Tetragonal LiBiHf2O6 from first principles

This crystal was derived from NaLaHf2O6 (I-42m; itself made from SrTiO3 by substitution) by replacing La by Bi, then replacing Na by Li.

Method
We optimised the atoms and lattice with plane-wave PBEsol in VASP, keeping the symmetry. We then ran r2SCAN (VASP) on the result. For comparison we relaxed it with the machine-learned potential MACE-MPA-0.

Computing times, on virtual CPUs of a shared server
Method | k-points | One run
PBEsol (VASP) | 6×6×6 | 2.9 min on 1 CPU
r2SCAN (VASP) | 6×6×6 | 4 min on 2 CPUs
MACE-MPA-0 | n/a | under 1 s on 1 CPU
One run is the wall time to compute the 10-atom cell from scratch, at fixed geometry with those k-points, plus any analysis of its bands, orbitals and charges, which differs between methods.

A machine-learned potential finds that this structure, once disturbed, distorts and gains at least 71 meV per atom. Spin-orbit coupling is left out of the properties listed below, though the crystal holds Bi.

Structure
Tetragonal, I-42m (No. 121), with a = 5.596 Å, c = 8.177 Å
O 8i (0.324, 0.324, 0.238), 4c (0, 1/2, 0)
Li 2a (0, 0, 0)
Bi 2b (0, 0, 1/2)
Hf 4d (0, 1/2, 1/4)

Li has 8 O at 2.55 to 2.80 Å; Hf has 6 O at 2.04 to 2.06 Å; Bi has 8 O at 2.40 to 2.80 Å.

Stability
At 0 K, MACE-MPA-0 finds it unstable, with imaginary vibration at the zone centre (down to 221i cm⁻¹).

Properties
Method | Band gap (eV) | Formation energy (eV/atom) | Volume per atom (Å³) | Harmonic-mean electron mass (m_e)
PBEsol | 2.29 | −2.708 | 12.80 | 0.460
MACE-MPA-0 | n/a | −2.773 | 13.28 | n/a
r2SCAN | 2.75 | n/a | n/a | n/a

In PBEsol the gap is nearly direct; the valence edge is mainly O p; the conduction edge is mainly Bi p.